Relaxed structures: Hf2Co3Ge

Films of Hf2Co3Ge with (10-10) faces were cut to different thicknesses. Each has the bulk's composition, and bare surfaces. Indices refer to the conventional cell of the ordered crystal (P63/mmc). The in-plane lattice was held at the bulk's, and all atoms relaxed.

The (10-10) surface of Hf2Co3Ge (P63/mmc), 4.3 Å film, relaxed in r2SCAN:
12
Lattice="4.9929 0 0 0 7.6346 0 0 0 15.9487" pbc="T T F"
Co 2.496 1.909 6.404
Hf 0 0.402 6.563
Hf 0 3.415 6.563
Co 1.147 5.726 7.53
Co 3.846 5.726 7.53
Ge 2.496 0 7.974
Ge 2.496 3.817 7.974
Co 1.147 1.909 8.418
Co 3.846 1.909 8.418
Hf 0 4.22 9.386
Hf 0 7.232 9.386
Co 2.496 5.726 9.544

The (10-10) surface of Hf2Co3Ge (P63/mmc), 4.3 Å film, relaxed in PBEsol:
12
Lattice="4.964 0 0 0 7.6183 0 0 0 15.9487" pbc="T T F"
Co 2.482 1.905 6.418
Hf 0 0.4 6.572
Hf 0 3.409 6.572
Co 1.143 5.714 7.52
Co 3.821 5.714 7.52
Ge 2.482 0 7.974
Ge 2.482 3.809 7.974
Co 1.143 1.905 8.429
Co 3.821 1.905 8.429
Hf 0 4.209 9.376
Hf 0 7.219 9.376
Co 2.482 5.714 9.53

The (10-10) surface of Hf2Co3Ge (P63/mmc), 8.6 Å film, relaxed in r2SCAN:
24
Lattice="4.9929 0 0 0 7.6346 0 0 0 20.2476" pbc="T T F"
Co 2.496 1.909 6.468
Hf 0 0.432 6.576
Hf 0 3.385 6.576
Co 1.145 5.726 7.44
Co 3.848 5.726 7.44
Ge 2.496 3.821 7.886
Ge 2.496 7.631 7.886
Co 1.207 1.909 8.617
Co 3.786 1.909 8.617
Hf 0 4.276 9.419
Hf 0 7.176 9.419
Co 2.496 5.726 9.506
Co 0 1.909 10.741
Hf 2.496 0.458 10.828
Hf 2.496 3.359 10.828
Co 1.29 5.726 11.631
Co 3.703 5.726 11.631
Ge 0 0.004 12.362
Ge 0 3.814 12.362
Co 1.352 1.909 12.808
Co 3.641 1.909 12.808
Hf 2.496 4.249 13.671
Hf 2.496 7.203 13.671
Co 0 5.726 13.78

The (10-10) surface of Hf2Co3Ge (P63/mmc), 8.6 Å film, relaxed in PBEsol:
24
Lattice="4.964 0 0 0 7.6183 0 0 0 20.2476" pbc="T T F"
Co 2.482 1.905 6.486
Hf 0 0.43 6.599
Hf 0 3.379 6.599
Co 1.143 5.714 7.444
Co 3.821 5.714 7.444
Ge 2.482 3.81 7.898
Ge 2.482 7.617 7.898
Co 1.197 1.905 8.631
Co 3.767 1.905 8.631
Hf 0 4.271 9.425
Hf 0 7.157 9.425
Co 2.482 5.714 9.508
Co 0 1.905 10.74
Hf 2.482 0.462 10.822
Hf 2.482 3.347 10.822
Co 1.285 5.714 11.617
Co 3.679 5.714 11.617
Ge 0 0.001 12.35
Ge 0 3.808 12.35
Co 1.339 1.905 12.803
Co 3.625 1.905 12.803
Hf 2.482 4.239 13.649
Hf 2.482 7.188 13.649
Co 0 5.714 13.762

The (10-10) surface of Hf2Co3Ge (P63/mmc), 12.9 Å film, relaxed in r2SCAN:
36
Lattice="4.9929 0 0 0 7.6346 0 0 0 24.5466" pbc="T T F"
Co 2.496 1.909 6.472
Hf 0 0.434 6.561
Hf 0 3.383 6.561
Co 1.146 5.726 7.409
Co 3.847 5.726 7.409
Ge 2.496 3.82 7.888
Ge 2.496 7.632 7.888
Co 1.21 1.909 8.627
Co 3.783 1.909 8.627
Hf 0 4.278 9.4
Hf 0 7.174 9.4
Co 2.496 5.726 9.484
Hf 2.496 0.471 10.825
Co 0 1.909 10.77
Hf 2.496 3.346 10.825
Co 1.287 5.726 11.574
Co 3.706 5.726 11.574
Ge 0 0 12.273
Ge 0 3.817 12.273
Co 1.287 1.909 12.973
Co 3.706 1.909 12.973
Hf 2.496 4.288 13.721
Hf 2.496 7.164 13.721
Co 0 5.726 13.777
Hf 0 0.461 15.147
Co 2.496 1.909 15.063
Hf 0 3.356 15.147
Co 1.21 5.726 15.919
Co 3.783 5.726 15.919
Ge 2.496 0.002 16.659
Ge 2.496 3.815 16.659
Co 1.146 1.909 17.137
Co 3.847 1.909 17.137
Hf 0 4.252 17.986
Hf 0 7.2 17.986
Co 2.496 5.726 18.075

The (10-10) surface of Hf2Co3Ge (P63/mmc), 12.9 Å film, relaxed in PBEsol:
36
Lattice="4.964 0 0 0 7.6183 0 0 0 24.5466" pbc="T T F"
Co 2.482 1.905 6.5
Hf 0 0.433 6.596
Hf 0 3.376 6.596
Co 1.145 5.714 7.426
Co 3.819 5.714 7.426
Ge 2.482 0 7.91
Ge 2.482 3.81 7.91
Co 1.2 1.905 8.653
Co 3.764 1.905 8.653
Hf 0 4.273 9.415
Hf 0 7.155 9.415
Co 2.482 5.714 9.5
Hf 2.482 0.472 10.832
Co 0 1.905 10.777
Hf 2.482 3.337 10.832
Co 1.282 5.714 11.576
Co 3.682 5.714 11.576
Ge 0 0 12.273
Ge 0 3.809 12.273
Co 1.282 1.905 12.97
Co 3.682 1.905 12.97
Hf 2.482 4.281 13.715
Hf 2.482 7.147 13.715
Co 0 5.714 13.77
Co 2.482 1.905 15.047
Hf 0 0.463 15.132
Hf 0 3.346 15.132
Co 1.2 5.714 15.893
Co 3.764 5.714 15.893
Ge 2.482 0 16.637
Ge 2.482 3.809 16.637
Co 1.145 1.905 17.121
Co 3.819 1.905 17.121
Hf 0 4.242 17.951
Co 2.482 5.714 18.046
Hf 0 7.186 17.951
